Computed properties of YScPdCu (F-43m)

The starting structure is a calculated one from the Alexandria database (agm001316749).

Method
r2SCAN: meta-GGA DFT (our DFT code), gave the structure
HSE06: hybrid DFT (our DFT code), relaxed for itself

Computing times, on virtual CPUs of a shared AMD EPYC server
Method | k-points | One run
r2SCAN (our DFT code) | 10×10×10 | 27 s on 1 CPU
r2SCAN (VASP) | 10×10×10 | not given
r2SCAN+SOC (VASP) | 10×10×10 | not given
r2SCAN+D3(BJ)-ATM (our DFT code) | 10×10×10 | 20 s on 1 CPU
MS1 (VASP) | 10×10×10 | not given
HSE06 (our DFT code) | 8×8×8 | 36 s on 4 CPUs
HISS (our DFT code) | 8×8×8 | 36 s on 4 CPUs
One run is the wall time to compute the 4-atom cell from scratch, at fixed geometry with those k-points, plus any analysis of its bands, orbitals and charges, which differs between methods.

The plasma energy is the unscreened one, from the bands' slopes on the Fermi surface, which was sampled on a fine grid of its own, and not on the k-mesh. It is not the plasmon's energy, which is shifted by transitions between bands. Among metals that have been measured, Drude fits to optical data mostly come within 10% of such values for simple and noble metals. They are up to about 40% lower for transition metals and their compounds, and lower still for strongly correlated ones. The product ρλ of resistivity and mean free path follows from the Fermi surface alone, which was sampled on a fine grid of its own, and not on the k-mesh. It assumes one mean free path λ for all electrons, and gives neither ρ nor λ by itself. The smaller it is, the less resistivity a thin film's or wire's surfaces add. As a guide to real films it is rough: among metals that have been measured, fits to resistivity against thickness match it for some, and are larger for most, at times tenfold. HSE06 tends to make a metal's bands too wide and its moments too large, so a GGA is often nearer to measurement.

Properties
Property | r2SCAN | HSE06
Formation energy (eV/atom) | −0.560 | −0.631
Volume per atom (Å³) | 19.36 | 19.59
Drude plasma energy (mean over directions), in eV | 5.58 | n/a
Resistivity times mean free path, ρλ (mean over directions), in 10⁻¹⁶ Ω m² | 9.3 | n/a

It has no band gap in r2SCAN. It has none in HSE06 or HISS either.

Stability
At 0 K, PBEsol in our DFT code finds no imaginary vibration in a supercell of 256 atoms, though the machine-learned potential SevenNet-0 finds a vibration that is very soft or unstable.

Structure
The crystal is cubic (F-43m). Its primitive cell in extended XYZ format, in Å:
4
Lattice="0 3.3828 3.3828 3.3828 0 3.3828 3.3828 3.3828 0" pbc="T T T"
Sc 3.383 3.383 3.383
Cu 1.691 1.691 1.691
Y 0 0 0
Pd 5.074 5.074 5.074